Crystal record: Be2RuH6 (Fm-3m)

This crystal was built from Mg2RuH6 (Fm-3m) by replacing Mg by Be.

We optimised the atoms and lattice with plane-wave r2SCAN in our DFT code, keeping the symmetry. We then ran the hybrid HSE06 (VASP) and RPA@r2SCAN (VASP) on the result. For comparison we relaxed it with PBEsol (Quantum ESPRESSO).

Computing times, on virtual CPUs of a shared AMD EPYC server
Method | k-points | One run
r2SCAN (our DFT code) | 7×7×7 | 10 s on 1 CPU
PBEsol (Quantum ESPRESSO) | 7×7×7 | not given
r2SCAN+D3(BJ) (our DFT code) | 7×7×7 | 4.4 s on 1 CPU
DD-PBE0 (our DFT code) | 4×4×4 | 11 s on 1 CPU
HSE06 (VASP) | 4×4×4 | not given
RPA@r2SCAN (VASP) | n/a | not given
HSE06+BSE (VASP) | 7×7×7 | not given
PBEsol+DMFT (w2dynamics) | 18×18×18 | not given
One run is the wall time to compute the 9-atom cell from scratch, at fixed geometry with those k-points, plus any analysis of its bands, orbitals and charges, which differs between methods. One run of DD-PBE0 (our DFT code) leaves out the run for its permittivity. Semilocal runs correct the energies, forces and stresses of HSE06 (VASP) for a coarse k-mesh, and a single run's time leaves them out. The time of a method with +BSE in its name includes its semilocal bands and screening, but not the run whose gap it borrows. The RPA's time for a cell covers about twenty starts of its program, on the primitive cell and several k-meshes, which count as one run. DMFT's k-points and times are for primitive cells, which can have fewer atoms, and one run covers its bands and all the iterations of its loop.

A machine-learned potential finds that this structure, once disturbed, distorts and gains at least 177 meV per atom. The RPA's numerical error is about 5 meV per atom in a crystal with a clear gap and 15 in one without, or at times three times that, so it doesn't resolve smaller differences. The HSE06 k-mesh is coarse, which can put its gap about 0.05 eV off.

The crystal is cubic, Fm-3m (No. 225), with a = 6.035 Å. Its sites are H 24e (0, 0, 0.270); Be 8c (1/4, 1/4, 1/4); Ru 4a (0, 0, 0).

Property | Method and value
Band gap (eV) | r2SCAN gives 2.90, HSE06 gives 3.32, PBEsol gives 2.15
Formation energy (eV/atom) | r2SCAN gives 0.135, PBEsol gives 0.033, RPA@r2SCAN gives 0.190
Volume per atom (Å³) | r2SCAN gives 6.11, PBEsol gives 5.94
Bulk modulus (GPa) | PBEsol gives 115
Harmonic-mean electron mass (m_e) | HSE06 gives 0.700
Harmonic-mean hole mass (m_e) | r2SCAN gives 0.46, HSE06 gives 0.41, PBEsol gives 0.39
Long-wavelength refractive index | r2SCAN gives 2.62, PBEsol gives 2.82
Shear modulus (GPa) | PBEsol gives 35
Debye temperature from elasticity (K) | PBEsol gives 556
Highest TO phonon at Γ (cm⁻¹) | r2SCAN gives 2281, PBEsol gives 2214

In r2SCAN the gap is indirect; the valence edge is mainly H s. Dynamical mean-field theory (PBEsol+DMFT in w2dynamics; U = 4.7 eV and J = 0.62 eV on Ru d) describes the paramagnet at 600 K. Such results depend on U and J, and a gap is typically 0.6 eV off. The paramagnet is an insulator, whose states are 12% Ru d just below the gap and 21% just above. It has a gap of about 2.4 eV and no large unscreened d moment. Excitons were added by the Bethe-Salpeter equation (HSE06+BSE, in VASP), on r2SCAN bands moved rigidly to the gap of HSE06. The equation's k-mesh and limited bands can put its refractive index 5% off, or 10% near the absorption edge. HSE06's gap is often 1 to 3 eV too narrow in a wide-gap crystal, and about 1 eV in a thin film, which puts the excitons too low by as much, and an index up to 15% too high. In HSE06+BSE, the mean refractive index at 589 nm is 2.91.

At 0 K, r2SCAN finds it unstable, with imaginary vibration at the zone centre (down to 752i cm⁻¹). In r2SCAN it is unstable against its elements.